Relaxed structures: LuScSi2O7

In LuScSi2O7, every Lu atom was replaced by Al, Y or La. Each began in the structure of LuScSi2O7, and the atoms and the lattice relaxed within its symmetry.

LaScSi2O7 (C2), relaxed in PBE (VASP):
{"group": "C2", "cell": {"a": 6.972, "b": 8.894, "c": 4.721, "beta": 100.53}, "sites": [["La", "2a", 0, 0.7118, 0], ["O", "2b", 0, 0.9421, 0.5], ["O", "4c", 0.128, 0.5023, 0.28], ["O", "4c", 0.1946, 0.1562, 0.2374], ["O", "4c", 0.2323, 0.3593, 0.7861], ["Sc", "2a", 0, 0.3156, 0], ["Si", "4c", 0.2144, 0.9975, 0.4188]]}

LaScSi2O7 (C2), held on the lattice of LuScSi2O7, relaxed in PBE (VASP):
{"group": "C2", "cell": {"a": 6.663, "b": 8.715, "c": 4.74, "beta": 102.32}, "sites": [["La", "2a", 0, 0.7158, 0], ["O", "2b", 0, 0.9374, 0.5], ["O", "4c", 0.1237, 0.504, 0.2714], ["O", "4c", 0.1977, 0.1572, 0.2393], ["O", "4c", 0.2237, 0.3567, 0.7734], ["Sc", "2a", 0, 0.316, 0], ["Si", "4c", 0.2183, 0.9976, 0.4209]]}
